Relaxed structures: ScGaAl2N4

In ScGaAl2N4, a fraction x of the Al atoms was replaced by Y. Every composition used one cell of 8 atoms with 2 of these sites, and the atoms and the lattice relaxed.

ScGaAl2N4 (Pm), relaxed in LDA (VASP):
{"group": "Pm", "cell": {"a": 5.1, "b": 3.195, "c": 5.56, "beta": 90.2}, "sites": [["Al", "1a", 0.0004, 0, 0.005], ["Al", "1b", 0.0021, 0.5, 0.4958], ["Ga", "1b", 0.5017, 0.5, 0.1657], ["N", "1a", 0.369, 0, 0.0157], ["N", "1a", 0.9079, 0, 0.6684], ["N", "1b", 0.3678, 0.5, 0.4832], ["N", "1b", 0.8847, 0.5, 0.1661], ["Sc", "1a", 0.4936, 0, 0.6669]]}

ScGaYAlN4 (Pm), relaxed in PBEsol (our DFT code):
{"group": "Pm", "cell": {"a": 5.068, "b": 3.4, "c": 6.097, "beta": 90.03}, "sites": [["Al", "1b", 0.9939, 0.5, 0.4979], ["Ga", "1b", 0.4966, 0.5, 0.1781], ["N", "1a", 0.4322, 0, 0.0013], ["N", "1a", 0.9027, 0, 0.6395], ["N", "1b", 0.3693, 0.5, 0.48], ["N", "1b", 0.8752, 0.5, 0.2109], ["Sc", "1a", 0.4835, 0, 0.6499], ["Y", "1a", 0.9738, 0, 0.009]]}

ScGaYAlN4 (Pm), relaxed in LDA (VASP):
{"group": "Pm", "cell": {"a": 5.009, "b": 3.372, "c": 6.07, "beta": 90.04}, "sites": [["Al", "1b", 0.9933, 0.5, 0.4981], ["Ga", "1b", 0.4958, 0.5, 0.1778], ["N", "1a", 0.4334, 0, 0.0019], ["N", "1a", 0.9041, 0, 0.6395], ["N", "1b", 0.3705, 0.5, 0.4788], ["N", "1b", 0.8757, 0.5, 0.2114], ["Sc", "1a", 0.4819, 0, 0.6504], ["Y", "1a", 0.9727, 0, 0.0086]]}

ScGaY2N4 (Pm), relaxed in PBEsol (our DFT code):
{"group": "Pm", "cell": {"a": 5.039, "b": 3.681, "c": 6.448, "beta": 90.05}, "sites": [["Ga", "1b", 0.4911, 0.5, 0.8272], ["N", "1a", 0.4274, 0, 0.9923], ["N", "1a", 0.8909, 0, 0.3332], ["N", "1b", 0.4309, 0.5, 0.5091], ["N", "1b", 0.873, 0.5, 0.8338], ["Sc", "1a", 0.4815, 0, 0.3343], ["Y", "1a", 0.965, 0, 0.9963], ["Y", "1b", 0.9676, 0.5, 0.5071]]}

ScGaY2N4 (Pm), relaxed in LDA (VASP):
{"group": "Pm", "cell": {"a": 4.965, "b": 3.655, "c": 6.417, "beta": 90.04}, "sites": [["Ga", "1b", 0.4892, 0.5, 0.8274], ["N", "1a", 0.4293, 0, 0.9915], ["N", "1a", 0.8932, 0, 0.333], ["N", "1b", 0.4329, 0.5, 0.5099], ["N", "1b", 0.8738, 0.5, 0.8338], ["Sc", "1a", 0.4788, 0, 0.3339], ["Y", "1a", 0.9639, 0, 0.9962], ["Y", "1b", 0.9661, 0.5, 0.5075]]}
